Crystal record: In4PAsSb2 (P3m1)

The starting structure is that of InAs (P6_3mc), with 1/2 of the As replaced by Sb and 1/4 of the As replaced by P in one ordered arrangement.

Structure relaxed by PBEsol in the program VASP. Relaxed separately: the machine-learned potential PET-MAD-S 1.6 and PBE (GPAW).

Computing times, on virtual CPUs of a shared server
Method | k-points | One run
PBEsol (VASP) | 6×6×2 | not given
PBE (GPAW) | 6×6×2 | 97 s on 2 CPUs
rSCAN (GPAW) | 6×6×2 | 8 min on 6 CPUs
HSE06 (PySCF) | 4×4×1 | not given
PET-MAD-S 1.6 | n/a | under 1 s on 1 CPU
One run is the wall time to compute the 8-atom cell from scratch, at fixed geometry with those k-points, plus any analysis of its bands, orbitals and charges, which differs between methods.

The formation energy's elemental references include orthorhombic P.

The crystal is trigonal (P3m1). Its primitive cell in extended XYZ format, in Å:
8
Lattice="4.4154 0 0 -2.2077 3.8238 0 0 0 14.5105" pbc="T T T"
P 2.208 1.275 13.734
As 0 2.549 2.587
In 2.208 1.275 3.384
In 0 2.549 14.439
In 2.208 1.275 11.185
In 0 2.549 7.294
Sb 2.208 1.275 6.22
Sb 0 2.549 10.098

At 0 K, PBEsol finds no imaginary vibration at the zone centre.

Formation energy (eV/atom): PBEsol gives −0.086, PET-MAD-S 1.6 gives −0.258, PBE gives −0.143
Volume per atom (Å³): PBEsol gives 30.62, PET-MAD-S 1.6 gives 30.86, PBE gives 31.85
Bulk modulus (GPa): PBEsol gives 49, PET-MAD-S 1.6 gives 50
Highest TO phonon at Γ (cm⁻¹): PBEsol gives 298, PET-MAD-S 1.6 gives 302

It has no band gap in PBEsol.